TmFe4Ge2 (P42/mnm)

The starting structure is Materials Project mp-1103568.

VASP relaxed the atoms and the lattice in PBE, with PBE PAW potentials (Fe_pv, Ge_d, Tm_3), a 520 eV cutoff, Gaussian smearing of 0.1 eV and 4×4×7 k-points along the computed cell's own vectors. The spins are collinear and spin–orbit coupling is left out, so no moment has an orbital part. An atom's moment is the part within a sphere round it, so the atoms' moments needn't add up to the cell's. In a test, such moments on V to Ni lay typically 0.2 to 0.4 μB from measured ordered moments. In a test, a search of spin orders like the one below ended with antiparallel spins for three in four known antiferromagnets, and with parallel ones for seven in eight ferromagnets.

Computing times, on virtual CPUs of a shared server
Method | k-points | Work | Runs | Total CPU time
PBE (VASP) | 4×4×7 | 1 cell of 14 atoms, relaxed | 6 | 24 h
A total includes any relaxation, mostly from another method's geometry, and further runs for band edges, spin states, other properties or references, whose cells and meshes can differ.

The 4f electrons of Tm are frozen in the core, as in Tm³⁺, so no computed moment includes theirs. By Hund's rules the free ion has 7 μB, from spin and orbit together, and a crystal's field can lower that. The PBE formation energy is against the pure elements, each relaxed by the same method, and has no fitted corrections. In a test on known compounds, such values lay typically 0.05 eV per atom from measured enthalpies, and over 0.18 in one case of ten. It doesn't show whether the crystal is stable against other compounds.

The crystal is tetragonal, P42/mnm (No. 136), with a = 7.165 Å, c = 3.810 Å. These and the sites are of the conventional cell, and the computed one has 14 atoms.

Element | Site | Position | Spin moment in PBE, without the 4f electrons of Tm (μB)
Fe | 8i | 0.0861, 0.3596, 0 | 1.12
Ge | 4g | 0.2177, 0.7823, 0 | −0.08
Tm | 2b | 0, 0, 1/2 | −0.22

Net spin moment of the 14-atom cell, without the 4f electrons of Tm: PBE gives 8.05 μB
Formation energy: PBE gives −0.300 eV/atom
Volume: PBE gives 13.97 Å³ per atom

In PBE the state given has parallel spins, and no gap or one of under 0.1 eV. Its spins started with sizes of 3 μB on Fe. The crystal was first relaxed from a start with parallel spins, and two other patterns of signs were then tried at that geometry. The first state is the one given. The nearest other had antiparallel spins that cancel, and lay 37 meV per atom of Fe above it. An order that wasn't tried may lie lower. The relaxation kept the symmetry of the atoms and their starting spins. Any distortions of under 0.02 Å were then averaged out.